Crystal record: TaNb3W4Mo4 (Cm)

The starting structure is that of NbWMo (Fmm2), with 1/4 of the Nb replaced by Ta in one ordered arrangement.

We optimised the atoms and lattice with plane-wave PBE, keeping the symmetry. For comparison we relaxed it with the machine-learned potential SevenNet-0.

Computing times, on virtual CPUs of a shared Intel Xeon (Granite Rapids) server
Method | k-points | One run
PBE | 6×6×5 | 4.3 min on 1 CPU
r2SCAN | 6×6×5 | 4.1 min on 1 CPU
SevenNet-0 | n/a | under 1 s on 1 CPU
One run is the wall time to compute the 12-atom cell from scratch, at fixed geometry with those k-points, plus any analysis of its bands, orbitals and charges, which differs between methods.

The density of states is a broadened average over interpolated bands, and can be 20% or more from the value at the Fermi level itself. The k-mesh alone can make changes of about 3% in the density of states, so its trend here is hardly resolved. A review of the runs doubts the density of states from PBE and r2SCAN, as the k-mesh, or the interpolation on it, may be too coarse.

The crystal is monoclinic (Cm). Its primitive cell in fractional coordinates:
a, b, c = 5.575, 5.575, 7.177 Å; α, β, γ = 105.07°, 105.07°, 70.37°
Nb 0.8331 0.3332 0.3325
Nb 0.8332 0.8332 0.3325
Nb 0.3332 0.8331 0.3325
Mo 0.9984 0.4987 0.9943
Mo 0.9994 0.9994 0.9951
Mo 0.4981 0.4981 0.9952
Mo 0.4987 0.9984 0.9943
Ta 0.3332 0.3332 0.3327
W 0.6686 0.168 0.6731
W 0.6676 0.6676 0.6723
W 0.1686 0.1686 0.6722
W 0.168 0.6686 0.6731

At 0 K, SevenNet-0 finds no imaginary vibration in a supercell of 48 atoms.

Method | Formation energy (eV/atom) | Volume per atom (Å³) | Bulk modulus (GPa) | Density of states within 0.4 eV of E_F (states/eV per atom)
PBE | −0.062 | 16.60 | n/a | 0.57
SevenNet-0 | −0.169 | 16.74 | 236 | n/a

It has no band gap in PBE.